Relaxed structures: TiTaW2Mo4

In TiTaW2Mo4, every Ti atom was replaced by Nb, Ag or Hf. Each began in the structure of TiTaW2Mo4, and the atoms and the lattice relaxed within its symmetry.

TiTaW2Mo4 (P4/mmm), relaxed in r2SCAN (our DFT code):
{"group": "P4/mmm", "cell": {"a": 4.48, "c": 6.34}, "sites": [["Mo", "4i", 0, 0.5, 0.2488], ["Ta", "1b", 0, 0, 0.5], ["Ti", "1c", 0.5, 0.5, 0], ["W", "1a", 0, 0, 0], ["W", "1d", 0.5, 0.5, 0.5]]}

TiTaW2Mo4 (P4/mmm), relaxed in AM05 (VASP):
{"group": "P4/mmm", "cell": {"a": 4.441, "c": 6.284}, "sites": [["Mo", "4i", 0, 0.5, 0.2485], ["Ta", "1b", 0, 0, 0.5], ["Ti", "1c", 0.5, 0.5, 0], ["W", "1a", 0, 0, 0], ["W", "1d", 0.5, 0.5, 0.5]]}

NbTaW2Mo4 (P4/mmm), relaxed in r2SCAN (our DFT code):
{"group": "P4/mmm", "cell": {"a": 4.505, "c": 6.375}, "sites": [["Mo", "4i", 0, 0.5, 0.2497], ["Nb", "1c", 0.5, 0.5, 0], ["Ta", "1b", 0, 0, 0.5], ["W", "1a", 0, 0, 0], ["W", "1d", 0.5, 0.5, 0.5]]}

NbTaW2Mo4 (P4/mmm), relaxed in PBEsol (our DFT code):
{"group": "P4/mmm", "cell": {"a": 4.477, "c": 6.337}, "sites": [["Mo", "4i", 0, 0.5, 0.2496], ["Nb", "1c", 0.5, 0.5, 0], ["Ta", "1b", 0, 0, 0.5], ["W", "1a", 0, 0, 0], ["W", "1d", 0.5, 0.5, 0.5]]}

AgTaW2Mo4 (P4/mmm), relaxed in PBEsol (our DFT code):
{"group": "P4/mmm", "cell": {"a": 4.474, "c": 6.336}, "sites": [["Ag", "1c", 0.5, 0.5, 0], ["Mo", "4i", 0, 0.5, 0.2574], ["Ta", "1b", 0, 0, 0.5], ["W", "1a", 0, 0, 0], ["W", "1d", 0.5, 0.5, 0.5]]}

HfTaW2Mo4 (P4/mmm), relaxed in PBEsol (our DFT code):
{"group": "P4/mmm", "cell": {"a": 4.499, "c": 6.369}, "sites": [["Hf", "1c", 0.5, 0.5, 0], ["Mo", "4i", 0, 0.5, 0.2532], ["Ta", "1b", 0, 0, 0.5], ["W", "1a", 0, 0, 0], ["W", "1d", 0.5, 0.5, 0.5]]}

HfTaW2Mo4 (P4/mmm), relaxed in AM05 (VASP):
{"group": "P4/mmm", "cell": {"a": 4.486, "c": 6.35}, "sites": [["Hf", "1c", 0.5, 0.5, 0], ["Mo", "4i", 0, 0.5, 0.253], ["Ta", "1b", 0, 0, 0.5], ["W", "1a", 0, 0, 0], ["W", "1d", 0.5, 0.5, 0.5]]}
